Relaxed structures: Y4GeBiSe2

Biaxial strain was applied to Y4GeBiSe2 in the (001) plane. Positive strain is tensile. Indices refer to the conventional cell of the ordered crystal (Imma). The atoms and the rest of the lattice relaxed, so that the only stress is the imposed one.

Y4GeBiSe2 (Imma), -1% biaxial strain in the (001) plane, relaxed in r2SCAN (VASP):
{"group": "Imma", "cell": {"a": 8.325, "b": 8.357, "c": 11.964}, "sites": [["Bi", "4a", 0, 0, 0], ["Ge", "4d", 0.25, 0.25, 0.75], ["Se", "4b", 0, 0, 0.5], ["Se", "4c", 0.25, 0.25, 0.25], ["Y", "8h", 0, 0.0106, 0.7461], ["Y", "8i", 0.2403, 0.25, 0.509]]}

Y4GeBiSe2 (Imma), -1% biaxial strain in the (001) plane, relaxed in PBEsol (VASP):
{"group": "Imma", "cell": {"a": 8.224, "b": 8.235, "c": 11.792}, "sites": [["Bi", "4a", 0, 0, 0], ["Ge", "4d", 0.25, 0.25, 0.75], ["Se", "4b", 0, 0, 0.5], ["Se", "4c", 0.25, 0.25, 0.25], ["Y", "8h", 0, 0.0081, 0.7451], ["Y", "8i", 0.2383, 0.25, 0.5069]]}

Y4GeBiSe2 (Imma), -2% biaxial strain in the (001) plane, relaxed in r2SCAN (VASP):
{"group": "Imma", "cell": {"a": 8.241, "b": 8.273, "c": 12.005}, "sites": [["Bi", "4a", 0, 0, 0], ["Ge", "4d", 0.25, 0.25, 0.75], ["Se", "4b", 0, 0, 0.5], ["Se", "4c", 0.25, 0.25, 0.25], ["Y", "8h", 0, 0.0091, 0.7465], ["Y", "8i", 0.2396, 0.25, 0.51]]}

Y4GeBiSe2 (Imma), -2% biaxial strain in the (001) plane, relaxed in PBEsol (VASP):
{"group": "Imma", "cell": {"a": 8.141, "b": 8.152, "c": 11.824}, "sites": [["Bi", "4a", 0, 0, 0], ["Ge", "4d", 0.25, 0.25, 0.75], ["Se", "4b", 0, 0, 0.5], ["Se", "4c", 0.25, 0.25, 0.25], ["Y", "8h", 0, 0.0066, 0.7453], ["Y", "8i", 0.2377, 0.25, 0.5077]]}

Y4GeBiSe2 (Imma), -3% biaxial strain in the (001) plane, relaxed in r2SCAN (VASP):
{"group": "Imma", "cell": {"a": 8.157, "b": 8.188, "c": 12.049}, "sites": [["Bi", "4b", 0, 0, 0.5], ["Ge", "4d", 0.25, 0.25, 0.75], ["Se", "4a", 0, 0, 0], ["Se", "4c", 0.25, 0.25, 0.25], ["Y", "8h", 0, 0.0077, 0.7533], ["Y", "8i", 0.2389, 0.25, 0.9888]]}

Y4GeBiSe2 (Imma), -3% biaxial strain in the (001) plane, relaxed in PBEsol (VASP):
{"group": "Imma", "cell": {"a": 8.058, "b": 8.069, "c": 11.857}, "sites": [["Bi", "4a", 0, 0, 0], ["Ge", "4d", 0.25, 0.25, 0.75], ["Se", "4b", 0, 0, 0.5], ["Se", "4c", 0.25, 0.25, 0.25], ["Y", "8h", 0, 0.0053, 0.7455], ["Y", "8i", 0.2372, 0.25, 0.5085]]}

Y4GeBiSe2 (Imma), -3% biaxial strain in the (001) plane, other dimensions held, relaxed in r2SCAN (VASP):
{"group": "Imma", "cell": {"a": 8.157, "b": 8.188, "c": 11.924}, "sites": [["Bi", "4b", 0, 0, 0.5], ["Ge", "4d", 0.25, 0.25, 0.75], ["Se", "4a", 0, 0, 0], ["Se", "4c", 0.25, 0.25, 0.25], ["Y", "8h", 0, 0.0081, 0.7538], ["Y", "8i", 0.2391, 0.25, 0.9904]]}

Y4GeBiSe2 (Imma), -3% biaxial strain in the (001) plane, other dimensions held, relaxed in PBEsol (VASP):
{"group": "Imma", "cell": {"a": 8.058, "b": 8.069, "c": 11.76}, "sites": [["Bi", "4a", 0, 0, 0], ["Ge", "4d", 0.25, 0.25, 0.75], ["Se", "4b", 0, 0, 0.5], ["Se", "4c", 0.25, 0.25, 0.25], ["Y", "8h", 0, 0.0056, 0.7451], ["Y", "8i", 0.2372, 0.25, 0.5074]]}
